Relaxed structures: SnGe2

In SnGe2, one Ge atom in 16 (next to 3 Ge and 1 Sn) was replaced by P or As. All runs used one cell of 24 atoms, in which the atoms and the lattice relaxed.

SnGe2 (P3m1), relaxed in PBE+D3(BJ) (VASP):
{"group": "P3m1", "cell": {"a": 4.258, "c": 10.436}, "sites": [["Ge", "1a", 0, 0, 0.2614], ["Ge", "1b", "1/3", "2/3", 0.3341], ["Ge", "1b", "1/3", "2/3", 0.5719], ["Ge", "1c", "2/3", "1/3", 0.9157], ["Sn", "1a", 0, 0, 0.0055], ["Sn", "1c", "2/3", "1/3", 0.6614]]}

P substituting for Ge (next to 3 Ge and 1 Sn) in SnGe2 (P3m1), 1 in 16, relaxed in r2SCAN (our DFT code):
{"group": "P3m1", "cell": {"a": 8.501, "c": 10.301}, "sites": [["Ge", "1b", "1/3", "2/3", 0.0883], ["Ge", "1c", "2/3", "1/3", 0.425], ["Ge", "1c", "2/3", "1/3", 0.6646], ["Ge", "3d", 0.165, 0.33, 0.4303], ["Ge", "3d", 0.1661, 0.3322, 0.6691], ["Ge", "3d", 0.3333, 0.1666, 0.0804], ["Ge", "3d", 0.5008, 0.0017, 0.738], ["P", "1a", 0, 0, 0.7358], ["Sn", "1a", 0, 0, 0.989], ["Sn", "1b", "1/3", "2/3", 0.3469], ["Sn", "3d", 0.0019, 0.5009, 0.9947], ["Sn", "3d", 0.3319, 0.166, 0.3377]]}

P substituting for Ge (next to 3 Ge and 1 Sn) in SnGe2 (P3m1), 1 in 16, relaxed in PBEsol (our DFT code):
{"group": "P3m1", "cell": {"a": 8.481, "c": 10.285}, "sites": [["Ge", "1b", "1/3", "2/3", 0.0897], ["Ge", "1c", "2/3", "1/3", 0.425], ["Ge", "1c", "2/3", "1/3", 0.6651], ["Ge", "3d", 0.1646, 0.3292, 0.4304], ["Ge", "3d", 0.1656, 0.3312, 0.6695], ["Ge", "3d", 0.3334, 0.1667, 0.08], ["Ge", "3d", 0.5008, 0.0016, 0.7379], ["P", "1a", 0, 0, 0.7357], ["Sn", "1a", 0, 0, 0.9883], ["Sn", "1b", "1/3", "2/3", 0.3484], ["Sn", "3d", 0.0025, 0.5012, 0.9946], ["Sn", "3d", 0.332, 0.166, 0.337]]}

P substituting for Ge (next to 3 Ge and 1 Sn) in SnGe2 (P3m1), 1 in 16, relaxed in PBE+D3(BJ) (VASP):
{"group": "P3m1", "cell": {"a": 8.541, "c": 10.36}, "sites": [["Ge", "1b", "1/3", "2/3", 0.0902], ["Ge", "1c", "2/3", "1/3", 0.4241], ["Ge", "1c", "2/3", "1/3", 0.6647], ["Ge", "3d", 0.1644, 0.3289, 0.4299], ["Ge", "3d", 0.1651, 0.3302, 0.6695], ["Ge", "3d", 0.3332, 0.1666, 0.0798], ["Ge", "3d", 0.501, 0.0019, 0.7385], ["P", "1a", 0, 0, 0.7361], ["Sn", "1a", 0, 0, 0.9883], ["Sn", "1b", "1/3", "2/3", 0.3487], ["Sn", "3d", 0.0026, 0.5013, 0.9951], ["Sn", "3d", 0.332, 0.166, 0.3365]]}

As substituting for Ge (next to 3 Ge and 1 Sn) in SnGe2 (P3m1), 1 in 16, relaxed in r2SCAN (our DFT code):
{"group": "P3m1", "cell": {"a": 8.525, "c": 10.339}, "sites": [["As", "1a", 0, 0, 0.7354], ["Ge", "1b", "1/3", "2/3", 0.0855], ["Ge", "1c", "2/3", "1/3", 0.4262], ["Ge", "1c", "2/3", "1/3", 0.6645], ["Ge", "3d", 0.1661, 0.3323, 0.4288], ["Ge", "3d", 0.1705, 0.341, 0.6668], ["Ge", "3d", 0.3346, 0.1673, 0.0824], ["Ge", "3d", 0.5008, 0.0016, 0.7382], ["Sn", "1a", 0, 0, 0.9957], ["Sn", "1b", "1/3", "2/3", 0.3425], ["Sn", "3d", 0.0014, 0.5007, 0.9947], ["Sn", "3d", 0.3327, 0.1663, 0.3391]]}

As substituting for Ge (next to 3 Ge and 1 Sn) in SnGe2 (P3m1), 1 in 16, relaxed in PBEsol (our DFT code):
{"group": "P3m1", "cell": {"a": 8.506, "c": 10.322}, "sites": [["As", "1a", 0, 0, 0.7352], ["Ge", "1b", "1/3", "2/3", 0.0863], ["Ge", "1c", "2/3", "1/3", 0.4261], ["Ge", "1c", "2/3", "1/3", 0.6648], ["Ge", "3d", 0.1659, 0.3319, 0.4289], ["Ge", "3d", 0.1703, 0.3405, 0.6672], ["Ge", "3d", 0.3346, 0.1673, 0.0822], ["Ge", "3d", 0.5009, 0.0017, 0.7382], ["Sn", "1a", 0, 0, 0.9952], ["Sn", "1b", "1/3", "2/3", 0.3432], ["Sn", "3d", 0.0017, 0.5008, 0.9946], ["Sn", "3d", 0.3327, 0.1663, 0.3387]]}

As substituting for Ge (next to 3 Ge and 1 Sn) in SnGe2 (P3m1), 1 in 16, relaxed in PBE+D3(BJ) (VASP):
{"group": "P3m1", "cell": {"a": 8.567, "c": 10.398}, "sites": [["As", "1a", 0, 0, 0.7356], ["Ge", "1b", "1/3", "2/3", 0.0867], ["Ge", "1c", "2/3", "1/3", 0.4253], ["Ge", "1c", "2/3", "1/3", 0.6643], ["Ge", "3d", 0.1658, 0.3316, 0.4285], ["Ge", "3d", 0.1698, 0.3397, 0.6672], ["Ge", "3d", 0.3346, 0.1673, 0.0821], ["Ge", "3d", 0.501, 0.0021, 0.7387], ["Sn", "1a", 0, 0, 0.9953], ["Sn", "1b", "1/3", "2/3", 0.3433], ["Sn", "3d", 0.0018, 0.5009, 0.995], ["Sn", "3d", 0.3326, 0.1663, 0.3383]]}
